Relaxed structures: CoPd

In CoPd, every Co atom was replaced by Mn, Fe or Ni. Each began in the structure of CoPd, and the atoms and the lattice relaxed within its symmetry.

MnPd (C2/m), spin-polarized, not the ground state, relaxed in PBE:
{"group": "C2/m", "cell": {"a": 9.559, "b": 2.95, "c": 4.517, "beta": 106.44}, "sites": [["Mn", "4i", 0.1221, 0.5, 0.8184], ["Pd", "4i", 0.1198, 0, 0.3161]]}

FePd (C2/m), spin-polarized, relaxed in PBE:
{"group": "C2/m", "cell": {"a": 9.143, "b": 2.757, "c": 4.609, "beta": 106.91}, "sites": [["Fe", "4i", 0.14, 0.5, 0.8546], ["Pd", "4i", 0.1139, 0, 0.3398]]}

NiPd (C2/m), spin-polarized, relaxed in PBE:
{"group": "C2/m", "cell": {"a": 8.927, "b": 2.707, "c": 4.514, "beta": 103.45}, "sites": [["Ni", "4i", 0.1355, 0.5, 0.8715], ["Pd", "4i", 0.1173, 0, 0.3526]]}
